Relaxed structures from a DFT study of Ca on Si's site in Si3N4 (P31c)

They can include metastable forms and reference structures, such as a clean host or a free molecule. Learned potentials proposed many of the starting structures, and made any amorphous part.

A periodic cell (CaN96Si71, charge +2), relaxed in r2SCAN:
168
Lattice="0 13.4278 0 11.6288 6.7139 0 -3.8763 6.7139 -11.2395" pbc="T T T"
Si 1.559 17.267 -11.234
N 5.393 18.304 -11.165
Si 2.53 23.577 -11.227
Si -1.839 10.291 -11.118
N -2.484 13.29 -11.053
Si 7.459 19.814 -11.142
N -2.685 8.874 -11.034
N 1.252 11.321 -11.016
N 5.281 13.452 -11.035
N 1.252 15.568 -11.004
Ca 4.513 15.844 -11.022
N -2.62 18.025 -11.021
N 1.437 20.095 -11.019
N 5.073 22.287 -11.015
N 2.713 9.34 -9.696
N -1.65 11.096 -9.665
N 2.856 13.136 -9.704
N -1.153 16.042 -9.721
N 2.269 17.812 -9.724
N -1.023 19.844 -9.715
N 6.063 24.564 -9.716
Si 1.323 12.314 -9.584
Si -1.631 12.849 -9.583
Si 6.129 12.879 -9.599
N -0.006 13.43 -9.606
N 7.754 13.455 -9.619
Si 0.318 15.133 -9.589
Si 7.953 15.195 -9.589
N 6.503 16 -9.615
Si -2.567 19.048 -9.612
Si 2.262 19.563 -9.589
N 6.73 19.948 -9.615
N 3.887 20.157 -9.588
Si 4.189 21.868 -9.579
Si 5.243 19.11 -9.488
N 0.001 8.952 -8.753
N 3.888 15.666 -8.7
N 7.763 22.417 -8.735
Si -0.22 7.257 -8.432
Si 1.572 9.612 -8.418
Si -1.348 9.953 -8.355
Si 3.661 13.953 -8.387
Si -2.29 16.351 -8.441
Si 2.523 16.701 -8.393
Si 6.399 23.445 -8.427
Si 5.515 16.319 -8.335
Si 7.558 20.761 -8.346
N -2.644 8.834 -8.221
N 1.203 11.298 -8.208
N 5.295 13.43 -8.192
N -2.448 13.455 -8.211
N 1.247 15.544 -8.205
N -2.662 18.031 -8.23
N 5.079 18.015 -8.201
N 1.428 20.157 -8.214
N 5.129 22.271 -8.202
N -1.029 7.032 -6.903
N 2.18 9.031 -6.892
N -1.154 10.811 -6.877
N 6.59 10.823 -6.895
N 2.843 13.727 -6.879
N -1.676 15.749 -6.925
N 2.717 17.533 -6.885
N 6.731 20.476 -6.857
Si 2.245 7.3 -6.785
Si 0.32 11.732 -6.772
Si 8.063 11.74 -6.812
N 0.005 13.431 -6.785
N 7.744 13.434 -6.792
Si -1.617 14.019 -6.781
Si 6.115 14.002 -6.765
Si 1.319 14.551 -6.775
Si 9.057 14.551 -6.802
N 6.023 15.735 -6.796
Si 4.181 18.455 -6.766
N 3.88 20.156 -6.779
Si 5.193 21.286 -6.768
N 0.01 17.915 -5.952
N 3.875 11.188 -5.921
N 7.747 17.904 -5.917
Si -1.343 16.881 -5.656
Si -0.222 6.169 -5.633
Si 2.526 10.155 -5.611
Si 5.45 10.55 -5.613
Si 3.65 12.869 -5.601
Si 6.396 16.877 -5.574
Si 9.318 17.242 -5.615
Si 1.567 17.254 -5.614
Si 7.535 19.592 -5.602
N 1.422 6.698 -5.402
N 5.086 8.863 -5.387
N 1.252 11.317 -5.395
N 9.011 11.329 -5.449
N 5.292 13.392 -5.387
N 1.222 15.567 -5.4
N 8.954 15.558 -5.411
N 5.114 18.037 -5.391
N 9.18 20.116 -5.411
N -1.031 6.409 -4.093
N 2.717 9.328 -4.082
N 6.068 11.113 -4.072
N 2.847 13.122 -4.072
N -1.154 16.054 -4.148
N 6.602 16.059 -4.054
N 2.192 17.83 -4.082
N 9.971 17.807 -4.111
N 6.713 19.833 -4.083
Si 2.247 6.137 -3.988
N 3.873 6.72 -3.962
Si 4.189 8.421 -3.972
Si 1.315 12.306 -3.969
Si 9.063 12.309 -4.035
Si 6.121 12.847 -3.975
N -0.006 13.426 -3.974
N 7.749 13.433 -3.979
Si 0.299 15.131 -3.992
Si 8.063 15.132 -3.991
Si 5.19 19.031 -3.98
Si 10 19.533 -3.998
N 7.761 8.912 -3.166
N 0.005 8.954 -3.132
N 3.893 15.663 -3.116
Si 7.552 7.229 -2.822
Si -0.212 7.276 -2.847
Si 1.577 9.602 -2.812
Si 9.358 9.562 -2.846
Si 6.433 9.948 -2.848
Si 3.656 13.975 -2.804
Si 5.459 16.323 -2.798
Si 2.528 16.674 -2.847
Si 10.284 16.708 -2.822
N 8.908 11.265 -2.69
N 1.411 6.712 -2.595
N 5.12 8.839 -2.582
N 1.22 11.281 -2.588
N 5.301 13.437 -2.577
N 1.248 15.538 -2.61
N 8.988 15.566 -2.608
N 5.109 18.016 -2.59
N 9.135 20.006 -2.606
N 9.94 8.908 -1.425
N 2.768 4.079 -1.285
Si 10.022 7.252 -1.269
N 2.173 9.006 -1.266
Si 8.056 11.766 -1.324
N 2.848 13.761 -1.264
N 10.614 13.852 -1.272
N 6.054 15.741 -1.258
N 10.478 17.505 -1.278
Si 4.248 5.045 -1.182
N 3.874 6.722 -1.157
N 6.751 7.064 -1.249
Si 2.235 7.273 -1.186
Si 5.192 7.851 -1.169
N 6.677 10.726 -1.234
Si 0.326 11.703 -1.167
N 0.013 13.391 -1.175
N 7.758 13.439 -1.18
Si 6.106 14.013 -1.161
Si 1.284 14.542 -1.197
Si 9.033 14.614 -1.188
N 10.436 11.644 -0.501
N 3.881 11.191 -0.324
N 7.755 17.89 -0.319
Si 7.534 6.127 0.001
Si 2.521 10.153 -0.005
Si 3.651 12.884 0
Si 9.337 17.257 0

A periodic cell (CaN96Si71, charge +4), relaxed in r2SCAN:
168
Lattice="0 13.4278 0 11.6288 6.7139 0 -3.8763 6.7139 -11.2395" pbc="T T T"
Si 3.59 12.82 -11.218
Ca 4.701 15.811 -11.166
Si -1.311 16.822 -11.226
Si 1.557 17.26 -11.22
Si -0.223 19.577 -11.237
Si 7.468 20.02 -11.156
Si 2.494 23.549 -11.233
Si 5.405 23.956 -11.168
Si -1.794 10.228 -11.102
N 5.282 13.339 -11.052
N -2.483 13.363 -11.053
N 5.031 18.085 -11.06
N -2.631 8.798 -11.009
N 1.247 11.318 -11.02
N 1.223 15.557 -11.006
N -2.615 17.944 -10.967
N 1.415 20.102 -11.023
N 5.114 22.272 -11.015
N 2.715 9.322 -9.71
N -1.667 11.079 -9.675
N 2.838 13.121 -9.693
N 6.523 15.897 -9.663
N -1.154 16.001 -9.711
N 2.18 17.815 -9.695
N -1.028 19.807 -9.707
N 6.715 19.835 -9.689
N 6.061 24.527 -9.682
Si 1.306 12.294 -9.576
Si -1.64 12.832 -9.598
Si 6.138 12.837 -9.55
N -0.017 13.407 -9.604
N 7.766 13.387 -9.6
Si 0.324 15.107 -9.582
Si 7.984 15.127 -9.578
Si -2.548 18.994 -9.556
Si 5.159 18.957 -9.65
Si 2.25 19.557 -9.594
N 3.872 20.141 -9.584
Si 4.182 21.821 -9.579
N -0.013 8.94 -8.763
N 3.896 15.656 -8.793
N 7.752 22.355 -8.753
Si -2.302 16.294 -8.453
Si -0.223 7.243 -8.437
Si 1.57 9.587 -8.43
Si -1.36 9.939 -8.353
Si 3.656 13.966 -8.398
Si 5.521 16.309 -8.396
Si 2.531 16.691 -8.422
Si 7.522 20.679 -8.378
Si 6.397 23.386 -8.41
N -2.648 8.805 -8.205
N 1.2 11.273 -8.21
N -2.469 13.409 -8.224
N 5.287 13.412 -8.188
N 1.258 15.521 -8.209
N -2.644 17.977 -8.159
N 5.11 17.997 -8.215
N 1.417 20.152 -8.212
N 5.12 22.243 -8.207
N -1.655 15.713 -6.951
N -1.035 7.017 -6.901
N 2.181 9.019 -6.904
N -1.164 10.803 -6.879
N 6.593 10.762 -6.872
N 2.848 13.738 -6.881
N 2.742 17.496 -6.895
N 6.711 20.444 -6.879
Si 2.254 7.288 -6.801
Si 0.318 11.71 -6.782
Si 8.048 11.664 -6.754
N 0.002 13.41 -6.786
N 7.764 13.37 -6.751
Si -1.621 13.981 -6.818
Si 6.123 13.987 -6.766
Si 1.315 14.54 -6.782
Si 9.055 14.531 -6.783
N 6.042 15.716 -6.842
Si 4.207 18.437 -6.805
N 3.874 20.132 -6.783
Si 5.177 21.255 -6.78
N 0.035 17.945 -5.975
N 3.862 11.179 -5.928
N 7.738 17.898 -5.929
Si -1.219 16.837 -5.738
Si -0.189 6.2 -5.645
Si 2.516 10.139 -5.627
Si 5.422 10.525 -5.61
Si 3.652 12.865 -5.616
Si 6.381 16.867 -5.608
Si 9.301 17.241 -5.633
Si 1.597 17.253 -5.628
Si 7.511 19.578 -5.62
N 1.435 6.709 -5.401
N 5.078 8.839 -5.391
N 1.233 11.291 -5.394
N 5.291 13.386 -5.394
N 1.172 15.576 -5.408
N 8.955 15.56 -5.401
N 5.116 18.033 -5.403
N 9.151 20.145 -5.435
N 8.965 11.131 -5.26
N -1.182 16.023 -4.182
N -1.019 6.461 -4.115
N 2.7 9.303 -4.099
N 6.058 11.116 -4.081
N 2.835 13.121 -4.094
N 6.576 16.069 -4.073
N 2.167 17.824 -4.074
N 9.937 17.848 -4.118
Si 10 19.575 -4.069
N 6.717 19.838 -4.082
Si 2.246 6.132 -3.99
N 3.869 6.7 -3.963
Si 4.172 8.395 -3.987
Si 1.323 12.295 -3.993
Si 9.072 12.434 -3.977
Si 6.108 12.857 -3.974
N -0.005 13.413 -3.978
N 7.734 13.479 -3.999
Si 0.288 15.112 -3.985
Si 8.04 15.178 -3.985
Si 5.187 19.017 -3.991
Si 8.972 9.938 -3.637
N 7.7 8.965 -3.151
N 3.861 15.648 -3.132
N -0.02 9.012 -3.028
Si -0.216 7.309 -2.835
Si 7.53 7.257 -2.828
Si 1.603 9.591 -2.81
Si 6.31 10.002 -2.791
Si 3.646 13.957 -2.819
Si 5.43 16.316 -2.814
Si 2.511 16.662 -2.845
Si 10.248 16.764 -2.838
N 8.873 11.348 -2.673
N 1.405 6.742 -2.607
N 5.077 8.822 -2.581
N 1.271 11.275 -2.592
N 5.279 13.432 -2.589
N 1.205 15.529 -2.591
N 8.974 15.619 -2.589
N 5.1 18.009 -2.6
N 9.165 20.127 -2.642
N 2.776 4.045 -1.278
N 6.765 7.087 -1.251
N 2.197 9.002 -1.272
N 6.61 10.754 -1.256
N 2.833 13.715 -1.281
N 10.558 13.784 -1.307
N 6.016 15.741 -1.274
N 10.374 17.819 -1.292
Si 10.01 19.705 -1.257
Si 4.243 5.026 -1.19
N 3.876 6.7 -1.162
Si 2.256 7.278 -1.202
Si 5.174 7.848 -1.161
Si 8.054 11.777 -1.172
N 0.035 13.346 -1.169
N 7.712 13.475 -1.226
Si 6.083 14.012 -1.17
Si 1.3 14.513 -1.189
Si 8.989 14.599 -1.198
N -0.112 4.381 -1.08
N 10.764 10.276 -1.131
Si 0.495 11.693 -1.146
N 3.873 11.176 -0.325
N 7.728 17.874 -0.321

A periodic cell (CaN96Si71, charge -1, atomic moments summing to 0.7 μB), relaxed in r2SCAN:
168
Lattice="0 13.4278 0 11.6288 6.7139 0 -3.8763 6.7139 -11.2395" pbc="T T T"
Si 2.521 23.578 -11.227
Si 5.457 23.954 -11.238
N -2.687 8.843 -11.014
N 1.258 11.328 -11.017
N -2.482 13.426 -11.018
N 5.29 13.43 -11.041
N 1.24 15.565 -11.011
Ca 4.622 15.919 -11.003
N -2.619 18.005 -11.023
N 5.121 18.166 -11.045
N 1.429 20.1 -11.019
N 5.076 22.278 -11.014
N 2.717 9.341 -9.698
N -1.695 11.106 -9.719
N 2.856 13.131 -9.703
N -1.148 16.046 -9.715
N 2.201 17.813 -9.701
N -1.02 19.823 -9.708
N 6.73 19.839 -9.687
N 6.06 24.552 -9.713
Si 1.316 12.311 -9.591
Si -1.647 12.838 -9.612
Si 6.131 12.869 -9.601
N -0.006 13.426 -9.596
N 7.76 13.418 -9.612
Si 0.318 15.125 -9.593
Si 7.979 15.162 -9.606
N 6.513 15.918 -9.551
Si -2.562 19.021 -9.611
Si 5.204 18.998 -9.614
Si 2.264 19.563 -9.59
N 3.877 20.155 -9.553
Si 4.187 21.841 -9.585
N 0 8.95 -8.751
N 3.877 15.668 -8.692
N 7.751 22.385 -8.746
Si -0.227 7.263 -8.431
Si 1.566 9.604 -8.43
Si -1.368 9.973 -8.449
Si 3.659 13.959 -8.393
Si -2.305 16.32 -8.444
Si 2.514 16.707 -8.392
Si 7.533 20.695 -8.431
Si 6.401 23.424 -8.433
Si 5.508 16.327 -8.322
N -2.631 8.815 -8.228
N 1.209 11.293 -8.21
N 5.287 13.413 -8.189
N -2.453 13.45 -8.22
N 1.243 15.536 -8.202
N -2.669 18.005 -8.225
N 5.086 18.014 -8.18
N 1.417 20.157 -8.212
N 5.123 22.268 -8.205
N -1.034 7.02 -6.9
N 2.18 9.026 -6.898
N -1.167 10.798 -6.914
N 6.592 10.809 -6.896
N 2.838 13.721 -6.88
N -1.686 15.739 -6.919
N 2.713 17.529 -6.875
N 6.727 20.452 -6.895
Si 2.241 7.291 -6.788
Si 0.304 11.717 -6.789
Si 8.066 11.729 -6.803
N -0.005 13.42 -6.784
N 7.744 13.426 -6.796
Si -1.634 14.006 -6.798
Si 6.114 13.996 -6.769
Si 1.309 14.544 -6.775
Si 9.059 14.55 -6.809
N 6.007 15.726 -6.776
Si 4.189 18.451 -6.774
N 3.873 20.152 -6.764
Si 5.195 21.267 -6.787
N 0.005 17.909 -5.952
N 3.874 11.182 -5.923
N 7.741 17.894 -5.916
Si -1.347 16.875 -5.65
Si -0.223 6.165 -5.626
Si 2.523 10.148 -5.62
Si 5.453 10.538 -5.612
Si 3.65 12.865 -5.604
Si 6.388 16.869 -5.56
Si 1.565 17.25 -5.606
Si 9.319 17.23 -5.638
Si 7.52 19.586 -5.621
N 1.421 6.693 -5.4
N 5.091 8.85 -5.399
N 1.246 11.31 -5.405
N 9.007 11.322 -5.429
N 5.294 13.38 -5.388
N 1.212 15.559 -5.398
N 8.946 15.55 -5.412
N 5.108 18.031 -5.38
N 9.169 20.107 -5.419
N -1.029 6.406 -4.095
N 2.721 9.325 -4.091
N 6.069 11.109 -4.076
N 2.838 13.115 -4.08
N -1.154 16.056 -4.14
N 2.178 17.826 -4.075
N 9.976 17.793 -4.127
N 6.707 19.841 -4.092
Si 2.239 6.135 -3.973
N 3.869 6.718 -3.962
Si 4.197 8.416 -3.976
Si 1.305 12.3 -3.976
Si 9.065 12.299 -3.994
Si 6.12 12.844 -3.964
N -0.017 13.419 -3.979
N 7.747 13.427 -3.99
Si 0.297 15.128 -3.976
Si 8.065 15.125 -3.978
N 6.6 16.056 -4.039
Si 5.184 19.026 -3.968
Si 9.99 19.52 -4.007
N 7.769 8.928 -3.156
N 0.006 8.938 -3.132
N 3.877 15.665 -3.128
Si 7.554 7.242 -2.827
Si -0.229 7.253 -2.807
Si 1.576 9.585 -2.817
Si 9.371 9.585 -2.816
Si 6.44 9.969 -2.818
Si 3.64 13.98 -2.803
Si 5.438 16.326 -2.79
Si 2.518 16.69 -2.801
Si 10.288 16.691 -2.827
N 1.421 6.74 -2.593
N 5.13 8.829 -2.59
N 1.213 11.269 -2.603
N 8.941 11.281 -2.633
N 5.285 13.445 -2.584
N 1.255 15.517 -2.604
N 8.997 15.557 -2.602
N 5.088 18.017 -2.579
N 9.125 19.982 -2.614
N 9.981 8.871 -1.448
N 2.743 4.058 -1.264
N 6.752 7.055 -1.258
Si 10.027 7.23 -1.277
N 2.199 9.02 -1.282
N 6.665 10.754 -1.25
N 2.84 13.741 -1.268
N 10.581 13.772 -1.282
N 6.031 15.747 -1.256
N 10.476 17.496 -1.281
Si 4.184 5.006 -1.158
N 3.874 6.712 -1.156
Si 2.234 7.285 -1.162
Si 5.189 7.838 -1.17
Si 0.329 11.689 -1.171
Si 8.136 11.787 -1.175
N 0.019 13.368 -1.18
N 7.732 13.473 -1.215
Si 6.11 14.013 -1.166
Si 1.283 14.551 -1.156
Si 9.055 14.572 -1.176
N 0.153 4.612 -0.542
N 3.885 11.189 -0.328
N 7.755 17.886 -0.318
Si 1.549 3.794 -0.008
Si 7.534 6.129 -0.002
Si 2.535 10.148 -0.009
Si 5.451 10.553 -0.008
Si 3.653 12.88 -0.003
Si 11.338 12.867 -0.003

A periodic cell (CaN48Si35, charge +4), relaxed in HSE06:
84
Lattice="3.8763 -6.7139 5.6197 -7.7525 0 5.6197 -3.8763 -6.7139 -5.6197" pbc="T T T"
N -3.87 -6.638 -4.009
N -2.708 -8.756 -2.672
N -6.348 -6.695 -2.565
N -2.682 -4.474 -2.567
N -8.758 -6.393 -1.254
N -1.102 -6.333 -1.329
Si -3.42 -8.264 -1.162
N -3.906 -6.625 -1.207
Si -5.527 -6.096 -1.155
Si -2.628 -5.495 -1.184
N -5.631 -4.377 -1.208
N -1.238 -2.332 -1.218
N -4.847 -9.371 -1.126
Si -7.913 -7.226 0
Ca -2.992 -10.992 0.071
Si -6.133 -9.561 0.057
N -2.245 -8.404 0.105
Si -0.591 -7.173 0.06
Si -5.253 -3.287 0.052
Si -2.356 -2.874 0.145
N -6.29 -6.738 0.234
N -2.629 -4.554 0.263
N -8.757 -6.943 1.493
N -1.248 -10.87 1.567
N -5.526 -9.017 1.585
N -5.029 -4.11 1.558
N -1.657 -2.28 1.617
Si 0.219 -11.617 1.656
Si -2.529 -7.775 1.685
Si -10.282 -7.666 1.657
Si -5.485 -7.266 1.664
N -1.05 -6.881 1.663
N -3.872 -6.684 1.706
Si -3.548 -5 1.69
Si -1.605 -0.53 1.7
Si 1.26 -3.465 2.007
N -3.847 -11.19 2.426
N -7.778 -4.406 2.592
N 0.013 -4.422 2.564
Si -4.099 -12.877 2.833
Si -5.211 -10.198 2.8
Si -7.986 -6.114 2.809
Si -6.149 -3.864 2.83
Si -2.238 -10.516 2.853
Si -0.187 -6.111 2.898
Si -9.129 -3.394 2.895
Si -1.361 -3.387 2.926
N -6.487 -11.379 3.027
N -2.642 -8.829 3.03
N 1.415 -6.766 3.007
N -6.372 -6.684 3.009
N -2.63 -4.547 3.091
N -6.461 -2.172 3.095
N -8.661 -10.192 4.214
N -4.939 -9.403 4.349
N -7.915 -9.422 4.399
Si 2.287 -7.158 4.391
N -0.99 -6.297 4.439
N -5.552 -4.466 4.351
Si -6.426 -12.351 4.459
Si -3.498 -8.389 4.451
N -3.912 -6.719 4.502
Si -5.584 -6.216 4.457
Si -2.603 -5.565 4.49
Si -7.256 -1.804 4.542
N -3.81 -2.196 5.277
N -0.021 -8.956 5.362
Si -5.013 -3.361 5.539
Si -0.289 -7.297 5.681
Si -5.649 -9.897 5.756
N -6.538 -6.941 5.754
N 1.414 -6.77 5.818
N -6.501 -11.311 5.856
N -2.634 -8.815 5.878
N -2.703 -4.538 5.868
N -6.477 -2.337 6.025
N -5.041 -4.149 7.09
N -5.514 -9.044 7.181
Si -5.583 -7.303 7.162
N -1.065 -7.002 7.195
Si -2.584 -7.844 7.311
N -3.938 -6.747 7.274
Si -3.579 -5.059 7.285
N -3.787 -6.85 10.122

A periodic cell (CaN48Si35, charge +2), relaxed in HSE06:
84
Lattice="3.8763 -6.7139 5.6197 -7.7525 0 5.6197 -3.8763 -6.7139 -5.6197" pbc="T T T"
N -3.847 -6.685 -4.003
N -2.69 -8.86 -2.691
N -6.306 -6.716 -2.566
N -2.634 -4.564 -2.614
N -1.67 -11.245 -1.431
Si -3.556 -8.366 -1.335
N -8.762 -6.383 -1.25
N -0.997 -6.275 -1.276
N -4.924 -9.407 -1.232
N -3.853 -6.698 -1.176
Si -2.581 -5.521 -1.195
N -5.58 -4.404 -1.177
N -1.122 -2.634 -1.244
Si -5.501 -6.131 -1.149
N -1.188 -8.485 -0.5
Si -6.167 -9.582 0.003
Si -7.955 -7.272 0.005
Si -2.273 -2.884 0.025
N -2.325 -8.541 0.056
Si -0.276 -7.023 0.088
Si -5.191 -3.274 0.052
Ca -3.2 -11.02 0.215
N -6.296 -6.777 0.223
N -2.661 -4.567 0.227
N -5.453 -9.044 1.518
N -8.754 -7.018 1.53
N -1.66 -2.29 1.543
Si 0.226 -11.659 1.632
N -1.228 -10.873 1.613
Si -10.298 -7.811 1.587
Si -5.466 -7.297 1.64
N -1.013 -6.903 1.609
N -5.005 -4.091 1.567
Si -1.595 -0.545 1.638
Si -2.488 -7.738 1.73
N -3.845 -6.699 1.657
Si -3.535 -4.99 1.662
N -3.827 -11.194 2.532
N -7.729 -4.475 2.474
N 0.044 -4.48 2.457
Si -5.199 -10.183 2.803
Si -7.944 -6.156 2.78
Si -6.159 -3.828 2.815
Si 1.64 -3.846 2.782
Si -1.29 -3.45 2.777
Si -4.068 -12.902 2.854
Si -2.203 -10.543 2.892
Si -0.148 -6.133 2.871
Si -9.07 -3.465 2.88
N -6.477 -11.317 3.012
N -2.624 -8.837 3.018
N 1.41 -6.853 3.01
N -6.314 -6.721 3.016
N -2.587 -4.582 3.038
N -6.527 -2.147 3.014
N -4.945 -9.351 4.337
N -5.564 -4.426 4.343
Si -6.447 -12.316 4.426
Si -3.477 -8.372 4.446
N -0.963 -6.338 4.404
Si -5.494 -6.156 4.429
Si 2.3 -6.178 4.356
Si -7.397 -1.721 4.445
N -3.848 -6.697 4.455
Si -2.533 -5.561 4.461
N 0.028 -8.961 5.325
N -3.841 -2.236 5.284
Si -0.199 -7.301 5.644
Si -5.195 -3.276 5.591
Si -5.663 -9.874 5.739
N -6.533 -11.27 5.818
N -2.585 -8.803 5.838
N -6.341 -6.869 5.787
N 1.432 -6.699 5.826
N -6.446 -2.102 5.803
N -2.599 -4.563 5.855
N -5.002 -4.097 7.095
N -5.459 -9.068 7.172
Si -5.487 -7.324 7.246
N -0.999 -7.007 7.172
N -3.869 -6.712 7.247
Si -2.536 -7.822 7.275
Si -3.55 -5.007 7.254
N -3.836 -6.752 10.054

A periodic cell (CaN48Si35, charge -2), relaxed in HSE06:
84
Lattice="3.8763 -6.7139 5.6197 -7.7525 0 5.6197 -3.8763 -6.7139 -5.6197" pbc="T T T"
N -3.853 -6.715 -4.005
N -2.689 -8.849 -2.62
N -6.343 -6.719 -2.568
N -2.615 -4.574 -2.616
N -1.652 -11.283 -1.456
N -4.979 -9.364 -1.266
N -8.78 -6.395 -1.256
N -1.028 -6.363 -1.278
N -1.14 -2.634 -1.288
Si -3.51 -8.343 -1.164
N -3.884 -6.645 -1.223
Si -5.505 -6.117 -1.16
Si -2.548 -5.553 -1.193
N -5.638 -4.39 -1.151
Si -6.169 -9.57 -0.004
Si -7.961 -7.254 0.01
Si -0.211 -7.324 -0.035
Si -2.28 -2.888 -0.002
Si -5.221 -3.256 0.054
Ca -3.087 -10.937 0.232
N -2.771 -8.719 0.242
N -6.307 -6.76 0.224
N -2.667 -4.561 0.22
N -8.755 -7.029 1.539
N -1.029 -7 1.514
N -1.67 -2.294 1.527
Si 0.246 -11.68 1.625
N -5.568 -9.027 1.55
Si -10.303 -7.833 1.636
Si -2.542 -7.842 1.612
N -5.001 -4.063 1.569
Si -1.607 -0.542 1.642
N -1.242 -10.974 1.703
Si -5.478 -7.28 1.662
N -3.87 -6.677 1.701
Si -3.539 -5.003 1.656
N -3.856 -11.173 2.522
N -7.731 -4.473 2.49
N 0.035 -4.483 2.462
Si -4.095 -12.87 2.848
Si -5.225 -10.141 2.85
Si -7.969 -6.159 2.827
Si -0.192 -6.182 2.768
Si -6.169 -3.827 2.814
Si 1.632 -3.827 2.81
Si -9.096 -3.435 2.765
Si -1.29 -3.436 2.793
Si -2.238 -10.51 2.912
N -6.472 -11.335 3.024
N 1.376 -6.874 3.011
N -6.31 -6.657 3.031
N -2.593 -4.576 3.029
N -6.525 -2.138 3.02
N -2.634 -8.819 3.061
Si 2.276 -6.203 4.333
N -5.532 -4.38 4.332
N -4.983 -9.359 4.361
N -0.978 -6.351 4.362
Si -2.542 -5.573 4.446
Si -7.417 -1.724 4.446
Si -6.462 -12.289 4.482
Si -3.552 -8.406 4.461
N -3.858 -6.693 4.478
Si -5.501 -6.117 4.476
N -7.652 -8.848 5.125
N 0.014 -8.957 5.32
N -3.853 -2.218 5.275
Si -6.275 -9.58 5.576
Si -0.215 -7.286 5.619
Si -5.197 -3.255 5.601
N 1.422 -6.713 5.819
N -2.621 -4.558 5.843
N -6.472 -2.11 5.821
N -6.536 -11.293 5.852
N -2.594 -8.778 5.853
N -6.327 -6.619 5.874
N -5.516 -9.039 7.1
N -4.99 -4.047 7.114
Si -5.518 -7.316 7.219
N -1.013 -6.993 7.159
Si -2.559 -7.805 7.277
N -3.879 -6.694 7.275
Si -3.554 -4.992 7.271
N -3.85 -6.762 10.056

A periodic cell (CaN48Si35, charge -1, net moment 1 μB), relaxed in HSE06:
84
Lattice="3.8763 -6.7139 5.6197 -7.7525 0 5.6197 -3.8763 -6.7139 -5.6197" pbc="T T T"
N -3.86 -6.712 -4.005
N -2.679 -8.851 -2.63
N -6.345 -6.714 -2.571
N -2.622 -4.577 -2.614
N -1.642 -11.261 -1.447
N -8.786 -6.392 -1.256
N -1.047 -6.364 -1.287
N -1.145 -2.631 -1.277
N -4.954 -9.37 -1.249
Si -3.488 -8.337 -1.177
N -3.892 -6.651 -1.219
Si -5.514 -6.12 -1.16
Si -2.572 -5.547 -1.191
N -5.631 -4.391 -1.155
Si -6.17 -9.571 -0.007
Si -7.968 -7.259 0.005
Si -0.298 -7.257 -0.001
Si -2.285 -2.888 0.007
Si -5.221 -3.259 0.056
Ca -3.105 -10.918 0.231
N -2.63 -8.681 0.19
N -6.315 -6.762 0.221
N -2.669 -4.563 0.223
N -5.541 -9.031 1.54
N -8.766 -7.024 1.531
N -1.036 -6.995 1.547
N -1.673 -2.29 1.532
Si 0.234 -11.683 1.637
Si -10.31 -7.831 1.627
Si -2.553 -7.841 1.615
N -5.008 -4.069 1.571
Si -1.613 -0.542 1.641
N -1.232 -10.931 1.689
Si -5.483 -7.282 1.652
N -3.874 -6.681 1.691
Si -3.543 -5.001 1.659
N -3.855 -11.175 2.523
N -7.737 -4.475 2.493
N 0.03 -4.48 2.47
Si -4.098 -12.874 2.848
Si -5.223 -10.149 2.839
Si -7.979 -6.158 2.812
Si -0.193 -6.168 2.797
Si -6.175 -3.826 2.814
Si 1.63 -3.832 2.804
Si -9.095 -3.445 2.795
Si -1.295 -3.43 2.798
Si -2.237 -10.514 2.913
N -6.482 -11.326 3.019
N -2.653 -8.824 3.049
N 1.379 -6.853 3.008
N -6.327 -6.678 3.023
N -2.595 -4.577 3.034
N -6.534 -2.139 3.018
Si 2.278 -6.188 4.342
N -5.552 -4.396 4.335
N -4.997 -9.348 4.357
N -0.988 -6.351 4.37
Si -7.419 -1.723 4.447
Si -6.466 -12.295 4.467
Si -3.547 -8.4 4.46
N -3.869 -6.696 4.474
Si -5.512 -6.131 4.454
Si -2.552 -5.571 4.451
N -7.577 -8.802 5.109
N 0.011 -8.956 5.325
N -3.856 -2.224 5.277
Si -6.176 -9.631 5.617
Si -0.218 -7.286 5.624
Si -5.204 -3.262 5.596
N -6.561 -11.288 5.844
N -2.601 -8.784 5.849
N -6.355 -6.726 5.826
N 1.416 -6.702 5.82
N -2.622 -4.558 5.846
N -6.475 -2.111 5.819
N -5.519 -9.047 7.125
N -5.006 -4.069 7.103
Si -5.519 -7.321 7.229
N -1.02 -6.991 7.16
Si -2.561 -7.81 7.275
N -3.888 -6.7 7.265
Si -3.562 -4.997 7.264
N -3.853 -6.759 10.055
